Relaxed structures: SrCaSn

In SrCaSn, a fraction x of the Sn atoms was replaced by Si. Every composition used one cell of 18 atoms with 6 of these sites, and the atoms and the lattice relaxed.

SrCaSn (P-62m), relaxed in r2SCAN (VASP):
{"group": "P-62m", "cell": {"a": 8.485, "c": 5.08}, "sites": [["Ca", "3g", 0, 0.7462, 0.5], ["Sn", "1a", 0, 0, 0], ["Sn", "2d", "1/3", "2/3", 0.5], ["Sr", "3f", 0, 0.4213, 0]]}

SrCaSn (P-62m), relaxed in PBEsol (VASP):
{"group": "P-62m", "cell": {"a": 8.385, "c": 5.015}, "sites": [["Ca", "3g", 0, 0.7475, 0.5], ["Sn", "1a", 0, 0, 0], ["Sn", "2d", "1/3", "2/3", 0.5], ["Sr", "3f", 0, 0.4223, 0]]}

SrCaSn (P-62m), relaxed in GAM (VASP):
{"group": "P-62m", "cell": {"a": 8.804, "c": 5.09}, "sites": [["Ca", "3g", 0, 0.7528, 0.5], ["Sn", "1a", 0, 0, 0], ["Sn", "2d", "1/3", "2/3", 0.5], ["Sr", "3f", 0, 0.4207, 0]]}

Sr3Ca3Sn2Si (P-62c), relaxed in PBEsol (VASP):
{"group": "P-62c", "cell": {"a": 8.207, "c": 9.99}, "sites": [["Ca", "6h", 0.0188, 0.7521, 0.25], ["Si", "2c", "1/3", "2/3", 0.25], ["Sn", "2a", 0, 0, 0], ["Sn", "2d", "1/3", "2/3", 0.75], ["Sr", "6g", 0, 0.4254, 0]]}

Sr3Ca3Sn2Si (P-62c), relaxed in GAM (VASP):
{"group": "P-62c", "cell": {"a": 8.308, "c": 10.624}, "sites": [["Ca", "6h", 0.0405, 0.7678, 0.25], ["Si", "2c", "1/3", "2/3", 0.25], ["Sn", "2a", 0, 0, 0], ["Sn", "2d", "1/3", "2/3", 0.75], ["Sr", "6g", 0, 0.4366, 0]]}

Sr3Ca3SnSi2 (P-62c), relaxed in PBEsol (VASP):
{"group": "P-62c", "cell": {"a": 8.137, "c": 9.693}, "sites": [["Ca", "6h", 0.0174, 0.7584, 0.25], ["Si", "2a", 0, 0, 0], ["Si", "2c", "1/3", "2/3", 0.25], ["Sn", "2d", "1/3", "2/3", 0.75], ["Sr", "6g", 0, 0.4178, 0]]}

Sr3Ca3SnSi2 (P-62c), relaxed in GAM (VASP):
{"group": "P-62c", "cell": {"a": 8.438, "c": 9.672}, "sites": [["Ca", "6h", 0.0272, 0.7706, 0.25], ["Si", "2a", 0, 0, 0], ["Si", "2c", "1/3", "2/3", 0.25], ["Sn", "2d", "1/3", "2/3", 0.75], ["Sr", "6g", 0, 0.4178, 0]]}

Sr6Ca6SnSi5 (P-6), relaxed in PBEsol (VASP):
{"group": "P-6", "cell": {"a": 8.057, "c": 9.64}, "sites": [["Ca", "3j", 0.2561, 0.2542, 0], ["Ca", "3k", 0.0167, 0.7578, 0.5], ["Si", "1c", "1/3", "2/3", 0], ["Si", "1d", "1/3", "2/3", 0.5], ["Si", "1e", "2/3", "1/3", 0], ["Si", "2g", 0, 0, 0.2483], ["Sn", "1f", "2/3", "1/3", 0.5], ["Sr", "6l", 0.003, 0.4202, 0.246]]}

Sr6Ca6SnSi5 (P-6), relaxed in GAM (VASP):
{"group": "P-6", "cell": {"a": 8.208, "c": 9.782}, "sites": [["Ca", "3j", 0.2546, 0.251, 0], ["Ca", "3k", 0.031, 0.7704, 0.5], ["Si", "1c", "1/3", "2/3", 0], ["Si", "1d", "1/3", "2/3", 0.5], ["Si", "1e", "2/3", "1/3", 0], ["Si", "2g", 0, 0, 0.2473], ["Sn", "1f", "2/3", "1/3", 0.5], ["Sr", "6l", 0.0052, 0.4234, 0.2432]]}

SrCaSi (P-62m), relaxed in r2SCAN (VASP):
{"group": "P-62m", "cell": {"a": 8.067, "c": 4.859}, "sites": [["Ca", "3g", 0, 0.2569, 0.5], ["Si", "1a", 0, 0, 0], ["Si", "2d", "1/3", "2/3", 0.5], ["Sr", "3f", 0, 0.5813, 0]]}

SrCaSi (P-62m), relaxed in PBEsol (VASP):
{"group": "P-62m", "cell": {"a": 7.977, "c": 4.796}, "sites": [["Ca", "3g", 0, 0.2557, 0.5], ["Si", "1a", 0, 0, 0], ["Si", "2d", "1/3", "2/3", 0.5], ["Sr", "3f", 0, 0.5806, 0]]}

SrCaSi (P-62m), relaxed in GAM (VASP):
{"group": "P-62m", "cell": {"a": 8.077, "c": 4.86}, "sites": [["Ca", "3g", 0, 0.2547, 0.5], ["Si", "1a", 0, 0, 0], ["Si", "2d", "1/3", "2/3", 0.5], ["Sr", "3f", 0, 0.5792, 0]]}
